Computed properties of La2PtSn2 (C2/m)

The starting structure is a calculated one from the Alexandria database (agm003402821).

Structure relaxed by r2SCAN in our DFT code. Also run on that structure: the hybrid HSE06 (our DFT code). Relaxed separately: PBEsol (our DFT code) and the machine-learned potential PET-OMAD-S.

Computing times, on virtual CPUs of a shared Intel Xeon server
Method | k-points | One run
r2SCAN (our DFT code) | 7×7×3 | 2.1 min on 4 CPUs
r2SCAN (VASP) | 7×7×3 | not given
PBEsol (our DFT code) | 7×7×3 | 2.6 min on 2 CPUs
r2SCAN+rVV10 (our DFT code) | 7×7×3 | 3.1 min on 1 CPU
HSE06 (our DFT code) | 7×7×3 | 2.9 min on 8 CPUs
PET-OMAD-S | n/a | under 1 s on 1 CPU
One run is the wall time to compute the 10-atom cell from scratch, at fixed geometry with those k-points, plus any analysis of its bands, orbitals and charges, which differs between methods.

HSE06 tends to make a metal's bands too wide and its moments too large, so a GGA is often nearer to measurement. The density of states is a broadened average over interpolated bands, and can be 20% or more from the value at the Fermi level itself.

{"space_group": "C2/m (No. 12)", "abc_angstrom": [11.442, 4.71, 11.568], "angles": [90, 118.01, 90], "sites": [["Sn", "4i", 0.3457, 0, 0.4519], ["Sn", "4i", 0.479, 0, 0.117], ["La", "4i", 0.0073, 0, 0.3326], ["La", "4i", 0.1913, 0, 0.1261], ["Pt", "4i", 0.2705, 0, 0.6685]]}

Formation energy (eV/atom): r2SCAN gives −1.051, PBEsol gives −0.968, PET-OMAD-S gives −1.024
Volume per atom (Å³): r2SCAN gives 27.52, PBEsol gives 26.47, PET-OMAD-S gives 26.37
Bulk modulus (GPa): PBEsol gives 79, PET-OMAD-S gives 73
Density of states at E_F (states/eV per atom): r2SCAN gives 0.55, HSE06 gives 0.46, PBEsol gives 0.64
Shear modulus (GPa): PBEsol gives 35, PET-OMAD-S gives 26
Debye temperature from elasticity (K): PBEsol gives 220, PET-OMAD-S gives 192
Highest phonon at Γ (cm⁻¹): PBEsol gives 171, PET-OMAD-S gives 164

It has no band gap in r2SCAN. It has none in HSE06 either.

At 0 K, PBEsol finds no imaginary vibration at the zone centre.